Computed properties of In3Cu5O4 (C2/m)

The starting structure is that of Cu2O (Pn-3m), with 3/8 of the Cu replaced by In in one ordered arrangement.

How was it computed?
Structure relaxed by PBE in the program VASP. Relaxed separately: the machine-learned potential MACE-MPA-0.

Computing times, on virtual CPUs of a shared server
Method | k-points | One run
PBE (VASP) | 6×6×6 | 3.8 min on 6 CPUs
MACE-MPA-0 | n/a | under 1 s on 1 CPU
One run is the wall time to compute the 12-atom cell from scratch, at fixed geometry with those k-points, plus any analysis of its bands, orbitals and charges, which differs between methods.

A machine-learned potential finds that this structure, once disturbed, distorts and gains at least 24 meV per atom. The density of states is a broadened average over interpolated bands, and can be 20% or more from the value at the Fermi level itself.

Where are the atoms?
The crystal is monoclinic (C2/m). Its primitive cell in extended XYZ format, in Å:
12
Lattice="5.4439 -3.3261 0.5617 5.4439 3.3261 0.5617 -3.0212 0 5.3427" pbc="T T T"
O 0.089 0 1.802
O 3.571 0 0.535
O 4.295 0 5.931
O 7.777 0 4.664
Cu -1.511 0 2.671
Cu 0 0 0
Cu 5.444 0 0.562
Cu 2.722 1.663 0.281
Cu 2.722 -1.663 0.281
In 1.211 -1.663 2.952
In 1.211 1.663 2.952
In 3.933 0 3.233

What is known of its stability?
At 0 K, MACE-MPA-0 finds it unstable, with imaginary vibration at the zone centre (down to 55i cm⁻¹).

What does the calculation predict?
Property | Method and value
Formation energy (eV/atom) | PBE gives −0.411, MACE-MPA-0 gives −0.509
Volume per atom (Å³) | PBE gives 17.06, MACE-MPA-0 gives 16.74
Bulk modulus (GPa) | MACE-MPA-0 gives 58
Density of states within 0.4 eV of E_F (states/eV per atom) | PBE gives 0.24

It has no band gap in PBE. Local-orbital PBEsol in the program SIESTA has no result, as it relaxes the crystal to another structure.